Relaxed structures: NiS

In NiS, every S atom was replaced by Se, Sb or Te. Each began in the structure of NiS, and the atoms and the lattice relaxed within its symmetry.

NiS (P63/mmc), relaxed in PBEsol (VASP):
{"group": "P6_3/mmc", "cell": {"a": 3.406, "c": 5.075}, "sites": [["Ni", "2a", 0, 0, 0], ["S", "2d", "1/3", "2/3", 0.75]]}

NiSe (P63/mmc), held on the lattice of NiS, spin-polarized, relaxed in PBEsol (VASP):
{"group": "P6_3/mmc", "cell": {"a": 3.406, "c": 5.075}, "sites": [["Ni", "2a", 0, 0, 0], ["Se", "2d", "1/3", "2/3", 0.75]]}
